Relaxed structures: HfZrV4

One point defect at a time was put into HfZrV4: V vacancy; Hf vacancy. The perfect cell has 24 atoms. Its lattice was held, and the atoms relaxed.

HfZrV4 (F-43m), relaxed in r2SCAN (our DFT code):
{"group": "F-43m", "cell": {"a": 7.309}, "sites": [["Hf", "4a", 0, 0, 0], ["V", "16e", 0.125, 0.125, 0.375], ["Zr", "4d", 0.25, 0.25, 0.75]]}

HfZrV4 (F-43m), relaxed in r2SCAN+SOC (our DFT code):
{"group": "F-43m", "cell": {"a": 7.301}, "sites": [["Hf", "4a", 0, 0, 0], ["V", "16e", 0.125, 0.125, 0.375], ["Zr", "4d", 0.25, 0.25, 0.75]]}

HfZrV4 (F-43m), relaxed in mBEEF (VASP):
{"group": "F-43m", "cell": {"a": 7.26}, "sites": [["Hf", "4a", 0, 0, 0], ["V", "16e", 0.1252, 0.1252, 0.3748], ["Zr", "4d", 0.25, 0.25, 0.75]]}

A neutral V vacancy in HfZrV4 (F-43m), 24-atom cell, relaxed in r2SCAN (our DFT code):
{"group": "R3m", "cell": {"a": 10.337, "c": 12.66}, "sites": [["Hf", "3a", 0, 0, 0.9956], ["Hf", "9b", 0.0153, 0.5076, 0.0032], ["V", "9b", 0.001, 0.5005, 0.6251], ["V", "9b", 0.0821, 0.1642, 0.7743], ["V", "9b", 0.1665, 0.0832, 0.475], ["V", "18c", 0.0003, 0.2521, 0.125], ["Zr", "3a", 0, 0, 0.2533], ["Zr", "9b", 0.1726, 0.3452, 0.5809]]}

A neutral V vacancy in HfZrV4 (F-43m), 24-atom cell, relaxed in PBEsol (our DFT code):
{"group": "R3m", "cell": {"a": 10.233, "c": 12.532}, "sites": [["Hf", "3a", 0, 0, 0.9956], ["Hf", "9b", 0.0142, 0.5071, 0.0028], ["V", "9b", 0.0007, 0.5004, 0.6252], ["V", "9b", 0.0815, 0.163, 0.7738], ["V", "9b", 0.1646, 0.0823, 0.4757], ["V", "18c", 0.0003, 0.252, 0.125], ["Zr", "3a", 0, 0, 0.2537], ["Zr", "9b", 0.1726, 0.3452, 0.5811]]}

A neutral V vacancy in HfZrV4 (F-43m), 24-atom cell, relaxed in r2SCAN+SOC (our DFT code):
{"group": "R3m", "cell": {"a": 10.326, "c": 12.646}, "sites": [["Hf", "3a", 0, 0, 0.9958], ["Hf", "9b", 0.0151, 0.5076, 0.0031], ["V", "9b", 0.0009, 0.5004, 0.6252], ["V", "9b", 0.0821, 0.1643, 0.7743], ["V", "9b", 0.1665, 0.0832, 0.4751], ["V", "18c", 0.0003, 0.2525, 0.125], ["Zr", "3a", 0, 0, 0.2532], ["Zr", "9b", 0.1726, 0.3452, 0.581]]}

A neutral Hf vacancy in HfZrV4 (F-43m), 24-atom cell, relaxed in r2SCAN (our DFT code):
{"group": "P-43m", "cell": {"a": 7.309}, "sites": [["Hf", "3c", 0, 0.5, 0.5], ["V", "4e", 0.375, 0.375, 0.375], ["V", "12i", 0.1361, 0.1361, 0.3992], ["Zr", "4e", 0.235, 0.235, 0.765]]}

A neutral Hf vacancy in HfZrV4 (F-43m), 24-atom cell, relaxed in PBEsol (our DFT code):
{"group": "P-43m", "cell": {"a": 7.236}, "sites": [["Hf", "3c", 0, 0.5, 0.5], ["V", "4e", 0.3757, 0.3757, 0.3757], ["V", "12i", 0.136, 0.136, 0.398], ["Zr", "4e", 0.2337, 0.2337, 0.7663]]}

A neutral Hf vacancy in HfZrV4 (F-43m), 24-atom cell, relaxed in r2SCAN+SOC (our DFT code):
{"group": "P-43m", "cell": {"a": 7.301}, "sites": [["Hf", "3c", 0, 0.5, 0.5], ["V", "4e", 0.3752, 0.3752, 0.3752], ["V", "12i", 0.1361, 0.1361, 0.3992], ["Zr", "4e", 0.2349, 0.2349, 0.7651]]}

A neutral Hf vacancy in HfZrV4 (F-43m), 24-atom cell, relaxed in mBEEF (VASP):
{"group": "P-43m", "cell": {"a": 7.26}, "sites": [["Hf", "3c", 0, 0.5, 0.5], ["V", "4e", 0.3765, 0.3765, 0.3765], ["V", "12i", 0.1373, 0.1373, 0.4], ["Zr", "4e", 0.2315, 0.2315, 0.7685]]}
